Crystal record: Al3CuNi2 (Imma)

Al3CuNi2 was built from AlCu (P6/mmm) by replacing 66.7% of the Cu by Ni in an ordered pattern.

How was it computed?
Structure relaxed by PBEsol in a DFT program. Relaxed separately: the hybrid HSE06 and the machine-learned potential SevenNet-0.

Computing times, on virtual CPUs of a shared AMD EPYC server
Method | k-points | One run
PBEsol | 7×7×7 | 67 s on 1 CPU
r2SCAN | 7×7×7 | 63 s on 1 CPU
HSE06 | 7×7×7 | 1.8 min on 8 CPUs
HISS | 7×7×7 | 91 s on 8 CPUs
SevenNet-0 | n/a | under 1 s on 1 CPU
One run is the wall time to compute the 12-atom cell from scratch, at fixed geometry with those k-points, plus any analysis of its bands, orbitals and charges, which differs between methods.

The properties listed below are for a state with no moment on Ni. HSE06 tends to make a metal's bands too wide and its moments too large, so a GGA is often nearer to measurement. The density of states is a broadened average over interpolated bands, and can be 20% or more from the value at the Fermi level itself.

What does the calculation predict?
Property | PBEsol | HSE06 | SevenNet-0
Formation energy (eV/atom) | −0.411 | −0.420 | −0.416
Volume per atom (Å³) | 14.02 | 14.16 | 14.52
Bulk modulus (GPa) | 135 | 129 | 116
Density of states within 0.4 eV of E_F (states/eV per atom) | 0.39 | 0.30 | n/a
Shear modulus (GPa) | 73 | 65 | 40
Debye temperature from elasticity (K) | 516 | 490 | 389

It has no band gap in PBEsol. It has none in HSE06 or HISS either. The force field EAM disagrees on the volume per atom, giving 16.44 Å³.

What is known of its stability?
At 0 K, PBEsol finds no imaginary vibration at the zone centre. Its PBEsol energy of mixing from AlCu and AlNi in the P6/mmm structure is −11 meV/atom.

Where are the atoms?
The crystal is orthorhombic (Imma). Its primitive cell in fractional coordinates:
a, b, c = 4.864, 6.37, 6.37 Å; α, β, γ = 101.5°, 67.56°, 112.44°
Al 0.9838 0 0
Al 0.0162 0.5 0.5
Al 0.3391 0.5891 0.9109
Al 0.3391 0.0891 0.4109
Al 0.6609 0.4109 0.0891
Al 0.6609 0.9109 0.5891
Cu 0 0.75 0.25
Cu 0.5 0.25 0.75
Ni 0 0.25 0.75
Ni 0.5 0.75 0.25
Ni 0.4874 0 0
Ni 0.5126 0.5 0.5